Relaxed structures: WO3

In WO3, one W atom in 8 (site 2 of 2) was replaced by In or Pb. All runs used one cell of 32 atoms, in which the atoms and the lattice relaxed.

WO3 (P21/c), relaxed in r2SCANh:
{"group": "P2_1/c", "cell": {"a": 7.472, "b": 7.421, "c": 10.639, "beta": 133.86}, "sites": [["O", "4e", 0.0195, 0.2455, 0.232], ["O", "4e", 0.2186, 0.0209, 0.4954], ["O", "4e", 0.228, 0.0287, 0.0052], ["O", "4e", 0.2758, 0.5345, 0.7797], ["O", "4e", 0.2838, 0.5333, 0.2804], ["O", "4e", 0.4969, 0.2454, 0.779], ["W", "4e", 0.0497, 0.0158, 0.7807], ["W", "4e", 0.4863, 0.5113, 0.2173]]}

In substituting for W (site 2 of 2) in WO3 (P21/c), 1 in 8, spin-polarized, relaxed in PBEsol (doubtful: the cells may differ in a second way, such as a distortion that only some of them made, so their differences needn't come from the stated change):
32
Lattice="-0.0052 -7.69 -0.0122 -7.6893 -0.0049 0.073 -0.0494 -0.0122 -7.7853" pbc="T T T"
O -2.026 -0.06 -7.758
O -5.772 -3.805 -7.729
O -0.293 -7.549 -6.029
O -5.973 -5.528 -5.974
W -1.853 -3.966 -6.001
In -5.905 -7.605 -5.862
O -3.836 -7.578 -5.886
O -5.913 -1.985 -5.855
O -1.985 -5.76 -5.797
O -3.849 -3.824 -5.751
O -0.058 -3.821 -5.812
O -2.006 -1.968 -5.766
W -5.665 -3.743 -5.576
W -2.073 -0.151 -5.605
O -1.926 -3.876 -3.869
O -5.939 -7.555 -3.777
O -5.759 -3.842 -3.781
O -1.961 -0.043 -3.811
W -1.779 -4.009 -2.104
W -5.653 -0.135 -2.021
O -5.754 -5.757 -1.862
O -1.921 -5.804 -1.932
O -7.673 -3.871 -1.874
O -3.819 -3.859 -1.886
O -5.761 -1.951 -1.935
O -1.928 -1.968 -1.901
O -3.836 -0.026 -1.948
O -0.029 -0.033 -1.909
W -5.614 -3.954 -1.719
W -1.831 -0.172 -1.749
O -5.913 -7.555 -0.181
O -1.906 -3.866 0.006

Pb substituting for W (site 2 of 2) in WO3 (P21/c), 1 in 8, spin-polarized, relaxed in PBEsol:
32
Lattice="0.0193 -7.6706 0.0213 -7.6776 0.0196 0.0377 -0.0837 0.022 -7.6608" pbc="T T T"
O -1.755 -7.588 -7.621
O -5.491 -5.512 -6.068
O -3.73 -0.293 -6.051
W -2.147 -3.628 -5.854
Pb -5.769 -7.583 -5.771
O -2.257 -5.661 -5.668
O -0.139 -4.043 -5.711
O -3.926 -3.539 -5.691
O -1.786 -1.871 -5.716
W -1.99 -7.443 -5.535
O -0.176 -7.38 -5.519
W -6.024 -3.809 -5.543
O -6.049 -1.993 -5.512
O -5.833 -4.051 -3.755
O -1.964 -3.806 -3.817
O -2.174 -7.637 -3.735
O -5.555 -7.344 -3.689
O -5.734 -1.954 -2.135
O -0.026 -0.021 -2.144
W -1.799 -3.966 -2.026
O -1.925 -5.763 -1.904
O -7.679 -3.829 -1.883
O -3.829 -3.834 -1.868
O -1.919 -1.938 -1.856
W -5.603 -0.148 -1.948
W -1.782 -0.134 -1.766
O -5.738 -5.744 -1.676
W -5.63 -3.951 -1.733
O -3.818 -0.038 -1.671
O -6.12 -0.162 -0.173
O -1.941 -3.823 0.004
O -5.802 -3.619 0.029
